Relaxed structures: CsAgO

In CsAgO, a fraction x of the Ag atoms was replaced by Cu. Every composition used one cell of 12 atoms with 4 of these sites, and the atoms and the lattice relaxed.

CsAgO (I4/mmm), relaxed in vdW-DF3-opt1 (Quantum ESPRESSO):
{"group": "I4/mmm", "cell": {"a": 10.112, "c": 6.109}, "sites": [["Ag", "8h", 0.1435, 0.1435, 0.5], ["Cs", "8i", 0, 0.3039, 0], ["O", "8j", 0, 0.2867, 0.5]]}

CsAgO (I4/mmm), relaxed in r2SCAN+D3(BJ) (our DFT code):
{"group": "I4/mmm", "cell": {"a": 10.172, "c": 6.145}, "sites": [["Ag", "8h", 0.1424, 0.1424, 0.5], ["Cs", "8i", 0, 0.3045, 0], ["O", "8j", 0, 0.2847, 0.5]]}

CsAgO (I4/mmm), relaxed in LDA (CP2K):
{"group": "I4/mmm", "cell": {"a": 9.971, "c": 6.079}, "sites": [["Ag", "8h", 0.1435, 0.1435, 0.5], ["Cs", "8i", 0, 0.3001, 0], ["O", "8j", 0, 0.287, 0.5]]}

Cs4CuAg3O4 (Fmm2), relaxed in PBEsol (our DFT code):
{"group": "Fmm2", "cell": {"a": 6.134, "b": 13.955, "c": 14.346}, "sites": [["Ag", "4a", 0, 0, 0.3547], ["Ag", "8c", 0, 0.1364, 0.5004], ["Cs", "8c", 0, 0.1486, 0.8485], ["Cs", "8c", 0, 0.1544, 0.1529], ["Cu", "4a", 0, 0, 0.6404], ["O", "8c", 0, 0.1294, 0.6427], ["O", "8c", 0, 0.1455, 0.358]]}

Cs4CuAg3O4 (Fmm2), relaxed in r2SCAN (our DFT code):
{"group": "Fmm2", "cell": {"a": 6.191, "b": 14.119, "c": 14.535}, "sites": [["Ag", "4a", 0, 0, 0.3551], ["Ag", "8c", 0, 0.1358, 0.5003], ["Cs", "8c", 0, 0.1488, 0.8483], ["Cs", "8c", 0, 0.1547, 0.1534], ["Cu", "4a", 0, 0, 0.6398], ["O", "8c", 0, 0.1281, 0.6419], ["O", "8c", 0, 0.145, 0.3586]]}

Cs4CuAg3O4 (Fmm2), relaxed in vdW-DF3-opt1 (Quantum ESPRESSO):
{"group": "Fmm2", "cell": {"a": 6.104, "b": 13.922, "c": 14.301}, "sites": [["Ag", "4a", 0, 0, 0.353], ["Ag", "8c", 0, 0.1378, 0.5003], ["Cs", "8c", 0, 0.1473, 0.8497], ["Cs", "8c", 0, 0.1541, 0.1519], ["Cu", "4a", 0, 0, 0.642], ["O", "8c", 0, 0.1303, 0.6441], ["O", "8c", 0, 0.1469, 0.3565]]}

Cs4CuAg3O4 (Fmm2), relaxed in r2SCAN+D3(BJ) (our DFT code):
{"group": "Fmm2", "cell": {"a": 6.145, "b": 14.008, "c": 14.403}, "sites": [["Ag", "4a", 0, 0, 0.354], ["Ag", "8c", 0, 0.1365, 0.5003], ["Cs", "8c", 0, 0.1477, 0.8494], ["Cs", "8c", 0, 0.1543, 0.1524], ["Cu", "4a", 0, 0, 0.6408], ["O", "8c", 0, 0.1289, 0.643], ["O", "8c", 0, 0.1459, 0.3576]]}

Cs4CuAg3O4 (Fmm2), relaxed in LDA (CP2K):
{"group": "Fmm2", "cell": {"a": 6.075, "b": 13.767, "c": 14.089}, "sites": [["Ag", "4a", 0, 0, 0.3527], ["Ag", "8c", 0, 0.1374, 0.5005], ["Cs", "8c", 0, 0.146, 0.8514], ["Cs", "8c", 0, 0.1526, 0.1498], ["Cu", "4a", 0, 0, 0.6422], ["O", "8c", 0, 0.1306, 0.6445], ["O", "8c", 0, 0.1467, 0.3564]]}

Cs2CuAgO2 (Fmmm), relaxed in PBEsol (our DFT code):
{"group": "Fmmm", "cell": {"a": 6.14, "b": 13.543, "c": 14.399}, "sites": [["Ag", "8h", 0, 0.1295, 0.5], ["Cs", "16m", 0, 0.1505, 0.1517], ["Cu", "8i", 0, 0, 0.3568], ["O", "16m", 0, 0.133, 0.3572]]}

Cs2CuAgO2 (Fmmm), relaxed in r2SCAN (our DFT code):
{"group": "Fmmm", "cell": {"a": 6.198, "b": 13.686, "c": 14.606}, "sites": [["Ag", "8h", 0, 0.1288, 0.5], ["Cs", "16m", 0, 0.1507, 0.1522], ["Cu", "8i", 0, 0, 0.3575], ["O", "16m", 0, 0.1318, 0.3579]]}

Cs2CuAgO2 (Fmmm), relaxed in vdW-DF3-opt1 (Quantum ESPRESSO):
{"group": "Fmmm", "cell": {"a": 6.108, "b": 13.504, "c": 14.338}, "sites": [["Ag", "8h", 0, 0.1309, 0.5], ["Cs", "16m", 0, 0.1496, 0.1505], ["Cu", "8i", 0, 0, 0.3551], ["O", "16m", 0, 0.1341, 0.3556]]}

Cs2CuAgO2 (Fmmm), relaxed in r2SCAN+D3(BJ) (our DFT code):
{"group": "Fmmm", "cell": {"a": 6.153, "b": 13.591, "c": 14.462}, "sites": [["Ag", "8h", 0, 0.1294, 0.5], ["Cs", "16m", 0, 0.1501, 0.1511], ["Cu", "8i", 0, 0, 0.3564], ["O", "16m", 0, 0.1326, 0.3568]]}

Cs2CuAgO2 (Fmmm), relaxed in LDA (CP2K):
{"group": "Fmmm", "cell": {"a": 6.08, "b": 13.397, "c": 14.109}, "sites": [["Ag", "8h", 0, 0.1303, 0.5], ["Cs", "16m", 0, 0.1486, 0.1485], ["Cu", "8i", 0, 0, 0.3547], ["O", "16m", 0, 0.1341, 0.3552]]}

Cs4Cu3AgO4 (Fmm2), relaxed in PBEsol (our DFT code):
{"group": "Fmm2", "cell": {"a": 6.131, "b": 14.041, "c": 13.551}, "sites": [["Ag", "4a", 0, 0, 0.3663], ["Cs", "8c", 0, 0.1476, 0.8509], ["Cs", "8c", 0, 0.1537, 0.1503], ["Cu", "4a", 0, 0, 0.6293], ["Cu", "8c", 0, 0.1382, 0.5004], ["O", "8c", 0, 0.1295, 0.6334], ["O", "8c", 0, 0.1462, 0.3672]]}

Cs4Cu3AgO4 (Fmm2), relaxed in r2SCAN (our DFT code):
{"group": "Fmm2", "cell": {"a": 6.191, "b": 14.209, "c": 13.71}, "sites": [["Ag", "4a", 0, 0, 0.3673], ["Cs", "8c", 0, 0.1478, 0.8506], ["Cs", "8c", 0, 0.1533, 0.1507], ["Cu", "4a", 0, 0, 0.6285], ["Cu", "8c", 0, 0.1376, 0.5003], ["O", "8c", 0, 0.1282, 0.632], ["O", "8c", 0, 0.1458, 0.3685]]}

Cs4Cu3AgO4 (Fmm2), relaxed in vdW-DF3-opt1 (Quantum ESPRESSO):
{"group": "Fmm2", "cell": {"a": 6.098, "b": 13.962, "c": 13.502}, "sites": [["Ag", "4a", 0, 0, 0.3649], ["Cs", "8c", 0, 0.1459, 0.8518], ["Cs", "8c", 0, 0.1527, 0.1495], ["Cu", "4a", 0, 0, 0.6308], ["Cu", "8c", 0, 0.14, 0.5003], ["O", "8c", 0, 0.1308, 0.6345], ["O", "8c", 0, 0.1481, 0.366]]}

Cs4Cu3AgO4 (Fmm2), relaxed in r2SCAN+D3(BJ) (our DFT code):
{"group": "Fmm2", "cell": {"a": 6.147, "b": 14.09, "c": 13.605}, "sites": [["Ag", "4a", 0, 0, 0.3664], ["Cs", "8c", 0, 0.1466, 0.8514], ["Cs", "8c", 0, 0.153, 0.1501], ["Cu", "4a", 0, 0, 0.6292], ["Cu", "8c", 0, 0.1385, 0.5003], ["O", "8c", 0, 0.1291, 0.6329], ["O", "8c", 0, 0.1468, 0.3677]]}

Cs4Cu3AgO4 (Fmm2), relaxed in LDA (CP2K):
{"group": "Fmm2", "cell": {"a": 6.066, "b": 13.8, "c": 13.388}, "sites": [["Ag", "4a", 0, 0, 0.3654], ["Cs", "8c", 0, 0.1445, 0.8526], ["Cs", "8c", 0, 0.1511, 0.1484], ["Cu", "4a", 0, 0, 0.6305], ["Cu", "8c", 0, 0.14, 0.5004], ["O", "8c", 0, 0.1313, 0.6346], ["O", "8c", 0, 0.1479, 0.366]]}

CsCuO (I4/mmm), relaxed in vdW-DF3-opt1 (Quantum ESPRESSO):
{"group": "I4/mmm", "cell": {"a": 9.575, "c": 6.1}, "sites": [["Cs", "8i", 0, 0.2966, 0], ["Cu", "8h", 0.1342, 0.1342, 0.5], ["O", "8j", 0, 0.2693, 0.5]]}

CsCuO (I4/mmm), relaxed in r2SCAN+D3(BJ) (our DFT code):
{"group": "I4/mmm", "cell": {"a": 9.663, "c": 6.149}, "sites": [["Cs", "8i", 0, 0.2977, 0], ["Cu", "8h", 0.1325, 0.1325, 0.5], ["O", "8j", 0, 0.2658, 0.5]]}

CsCuO (I4/mmm), relaxed in LDA (CP2K):
{"group": "I4/mmm", "cell": {"a": 9.49, "c": 6.065}, "sites": [["Cs", "8i", 0, 0.2944, 0], ["Cu", "8h", 0.1341, 0.1341, 0.5], ["O", "8j", 0, 0.2696, 0.5]]}
